Crystal record: WV2S2Se4 (Cm)

This crystal was derived from WMo2S2Se4 (Cm; itself made from MoSe2 by substitution) by replacing Mo by V.

We optimised the atoms and lattice with plane-wave r2SCAN+D3(BJ) in our DFT code, keeping the symmetry. For comparison we relaxed it with rVV10 (our DFT code).

Computing times, on virtual CPUs of a shared AMD EPYC server
Method | k-points | One run
r2SCAN+D3(BJ) (our DFT code) | 9×4×9 | 3.5 min on 2 CPUs
rVV10 (our DFT code) | 9×4×9 | 1.9 min on 2 CPUs
r2SCAN (our DFT code) | 9×4×9 | 2 min on 2 CPUs
MS0 (VASP) | 9×4×9 | not given
HSE06+D3(BJ) (our DFT code) | 9×4×9 | 1.9 min on 16 CPUs
PBEsol+DMFT (w2dynamics) | 10×6×10 | not given
One run is the wall time to compute the 9-atom cell from scratch, at fixed geometry with those k-points, plus any analysis of its bands, orbitals and charges, which differs between methods. DMFT's k-points and times are for primitive cells, which can have fewer atoms, and one run covers its bands and all the iterations of its loop.

r2SCAN+D3(BJ) tends to overstate a metal's moments. The formation energy's elemental references include the S8 molecule. Bulk WV2S2Se4 was computed with parallel spins. At its relaxed geometry under rVV10, one antiparallel start ends within 15 meV per magnetic atom, so the true order is left open. That test may not hold for r2SCAN+D3(BJ), which finds much larger moments.

The crystal is monoclinic (Cm). Its primitive cell in JSON:
{"lattice_angstrom": [[3.2629, 0.0, 0.0], [0.0, -7.3031, -0.0906], [-1.6315, 2.952, -7.2587]], "species": ["S", "S", "Se", "Se", "Se", "Se", "V", "V", "W"], "fractional": [[0.6116, 0.9821, 0.2232], [0.5042, 0.2483, 0.0084], [0.2752, 0.3005, 0.5504], [0.1633, 0.5787, 0.3266], [0.9478, 0.6329, 0.8956], [0.8321, 0.9243, 0.6641], [0.778, 0.5565, 0.5559], [0.1052, 0.2102, 0.2105], [0.45, 0.8981, 0.9]]}

At 0 K, r2SCAN+D3(BJ) finds no imaginary vibration at the zone centre.

Method | Formation energy (eV/atom) | Spin moment per atom (μB) | Volume per atom (Å³) | Bulk modulus (GPa)
r2SCAN+D3(BJ) | −0.851 | 0.19 | 19.32 | n/a
rVV10 | −0.700 | 0.15 | 19.96 | 48

It has no band gap in r2SCAN+D3(BJ), and the states at the Fermi level are mainly V d and W d. Dynamical mean-field theory (PBEsol+DMFT in w2dynamics; U = 4.9 eV and J = 0.64 eV on V d; a static U of 3 eV on S p and 3 eV on Se p) describes the paramagnet at 600 K. Such results depend on U and J, and some true Mott insulators stay metals. The paramagnet is a Fermi liquid. It has a mass enhancement of 1.4 and no large unscreened d moment.